Relaxed structures: Ti3Au

Biaxial strain was applied to Ti3Au in the (001) plane. Positive strain is tensile. The atoms and the rest of the lattice relaxed, so that the only stress is the imposed one.

Ti3Au (P4/mmm), relaxed in BEEF-vdW (VASP):
{"group": "P4/mmm", "cell": {"a": 2.985, "c": 7.756}, "sites": [["Au", "1b", 0, 0, 0.5], ["Ti", "1a", 0, 0, 0], ["Ti", "2h", 0.5, 0.5, 0.2449]]}

Ti3Au (P4/mmm), relaxed in HSE12s (our DFT code):
{"group": "P4/mmm", "cell": {"a": 2.943, "c": 7.861}, "sites": [["Au", "1b", 0, 0, 0.5], ["Ti", "1a", 0, 0, 0], ["Ti", "2h", 0.5, 0.5, 0.251]]}

Ti3Au (P4/mmm), -1% biaxial strain in the (001) plane, relaxed in r2SCAN (our DFT code):
{"group": "P4/mmm", "cell": {"a": 2.932, "c": 7.88}, "sites": [["Au", "1b", 0, 0, 0.5], ["Ti", "1a", 0, 0, 0], ["Ti", "2h", 0.5, 0.5, 0.2503]]}

Ti3Au (P4/mmm), -1% biaxial strain in the (001) plane, relaxed in PBEsol (our DFT code):
{"group": "P4/mmm", "cell": {"a": 2.906, "c": 7.783}, "sites": [["Au", "1b", 0, 0, 0.5], ["Ti", "1a", 0, 0, 0], ["Ti", "2h", 0.5, 0.5, 0.2484]]}

Ti3Au (P4/mmm), -1% biaxial strain in the (001) plane, relaxed in BEEF-vdW (VASP):
{"group": "P4/mmm", "cell": {"a": 2.956, "c": 7.877}, "sites": [["Au", "1b", 0, 0, 0.5], ["Ti", "1a", 0, 0, 0], ["Ti", "2h", 0.5, 0.5, 0.2455]]}

Ti3Au (P4/mmm), -1% biaxial strain in the (001) plane, relaxed in HSE12s (our DFT code):
{"group": "P4/mmm", "cell": {"a": 2.913, "c": 7.941}, "sites": [["Au", "1b", 0, 0, 0.5], ["Ti", "1a", 0, 0, 0], ["Ti", "2h", 0.5, 0.5, 0.2507]]}

Ti3Au (P4/mmm), -1% biaxial strain in the (001) plane, relaxed in HSE06 (our DFT code):
{"group": "P4/mmm", "cell": {"a": 2.915, "c": 7.931}, "sites": [["Au", "1b", 0, 0, 0.5], ["Ti", "1a", 0, 0, 0], ["Ti", "2h", 0.5, 0.5, 0.2507]]}

Ti3Au (P4/mmm), +1% biaxial strain in the (001) plane, relaxed in r2SCAN (our DFT code):
{"group": "P4/mmm", "cell": {"a": 2.991, "c": 7.636}, "sites": [["Au", "1b", 0, 0, 0.5], ["Ti", "1a", 0, 0, 0], ["Ti", "2h", 0.5, 0.5, 0.2495]]}

Ti3Au (P4/mmm), +1% biaxial strain in the (001) plane, relaxed in PBEsol (our DFT code):
{"group": "P4/mmm", "cell": {"a": 2.965, "c": 7.525}, "sites": [["Au", "1b", 0, 0, 0.5], ["Ti", "1a", 0, 0, 0], ["Ti", "2h", 0.5, 0.5, 0.2477]]}

Ti3Au (P4/mmm), +1% biaxial strain in the (001) plane, relaxed in BEEF-vdW (VASP):
{"group": "P4/mmm", "cell": {"a": 3.015, "c": 7.616}, "sites": [["Au", "1b", 0, 0, 0.5], ["Ti", "1a", 0, 0, 0], ["Ti", "2h", 0.5, 0.5, 0.2441]]}

Ti3Au (P4/mmm), +1% biaxial strain in the (001) plane, relaxed in HSE12s (our DFT code):
{"group": "P4/mmm", "cell": {"a": 2.972, "c": 7.783}, "sites": [["Au", "1b", 0, 0, 0.5], ["Ti", "1a", 0, 0, 0], ["Ti", "2h", 0.5, 0.5, 0.251]]}

Ti3Au (P4/mmm), +1% biaxial strain in the (001) plane, relaxed in HSE06 (our DFT code):
{"group": "P4/mmm", "cell": {"a": 2.974, "c": 7.772}, "sites": [["Au", "1b", 0, 0, 0.5], ["Ti", "1a", 0, 0, 0], ["Ti", "2h", 0.5, 0.5, 0.2512]]}

Ti3Au (P4/mmm), +2% biaxial strain in the (001) plane, relaxed in r2SCAN (our DFT code):
{"group": "P4/mmm", "cell": {"a": 3.02, "c": 7.489}, "sites": [["Au", "1b", 0, 0, 0.5], ["Ti", "1a", 0, 0, 0], ["Ti", "2h", 0.5, 0.5, 0.2483]]}

Ti3Au (P4/mmm), +2% biaxial strain in the (001) plane, relaxed in PBEsol (our DFT code):
{"group": "P4/mmm", "cell": {"a": 2.994, "c": 7.381}, "sites": [["Au", "1b", 0, 0, 0.5], ["Ti", "1a", 0, 0, 0], ["Ti", "2h", 0.5, 0.5, 0.2469]]}

Ti3Au (P4/mmm), +2% biaxial strain in the (001) plane, relaxed in BEEF-vdW (VASP):
{"group": "P4/mmm", "cell": {"a": 3.045, "c": 7.478}, "sites": [["Au", "1b", 0, 0, 0.5], ["Ti", "1a", 0, 0, 0], ["Ti", "2h", 0.5, 0.5, 0.2434]]}

Ti3Au (P4/mmm), +2% biaxial strain in the (001) plane, relaxed in HSE12s (our DFT code):
{"group": "P4/mmm", "cell": {"a": 3.001, "c": 7.69}, "sites": [["Au", "1b", 0, 0, 0.5], ["Ti", "1a", 0, 0, 0], ["Ti", "2h", 0.5, 0.5, 0.2507]]}

Ti3Au (P4/mmm), +2% biaxial strain in the (001) plane, relaxed in HSE06 (our DFT code):
{"group": "P4/mmm", "cell": {"a": 3.004, "c": 7.667}, "sites": [["Au", "1b", 0, 0, 0.5], ["Ti", "1a", 0, 0, 0], ["Ti", "2h", 0.5, 0.5, 0.2506]]}

Ti3Au (P4/mmm), +2% biaxial strain in the (001) plane, other dimensions held, relaxed in r2SCAN (our DFT code):
{"group": "P4/mmm", "cell": {"a": 3.02, "c": 7.763}, "sites": [["Au", "1b", 0, 0, 0.5], ["Ti", "1a", 0, 0, 0], ["Ti", "2h", 0.5, 0.5, 0.2507]]}

Ti3Au (P4/mmm), +2% biaxial strain in the (001) plane, other dimensions held, relaxed in PBEsol (our DFT code):
{"group": "P4/mmm", "cell": {"a": 2.994, "c": 7.659}, "sites": [["Au", "1b", 0, 0, 0.5], ["Ti", "1a", 0, 0, 0], ["Ti", "2h", 0.5, 0.5, 0.249]]}

Ti3Au (P4/mmm), +2% biaxial strain in the (001) plane, other dimensions held, relaxed in BEEF-vdW (VASP):
{"group": "P4/mmm", "cell": {"a": 3.045, "c": 7.752}, "sites": [["Au", "1b", 0, 0, 0.5], ["Ti", "1a", 0, 0, 0], ["Ti", "2h", 0.5, 0.5, 0.2447]]}

Ti3Au (P4/mmm), +2% biaxial strain in the (001) plane, other dimensions held, relaxed in HSE12s (our DFT code):
{"group": "P4/mmm", "cell": {"a": 3.001, "c": 7.864}, "sites": [["Au", "1b", 0, 0, 0.5], ["Ti", "1a", 0, 0, 0], ["Ti", "2h", 0.5, 0.5, 0.2511]]}

Ti3Au (P4/mmm), +2% biaxial strain in the (001) plane, other dimensions held, relaxed in HSE06 (our DFT code):
{"group": "P4/mmm", "cell": {"a": 3.004, "c": 7.854}, "sites": [["Au", "1b", 0, 0, 0.5], ["Ti", "1a", 0, 0, 0], ["Ti", "2h", 0.5, 0.5, 0.2515]]}
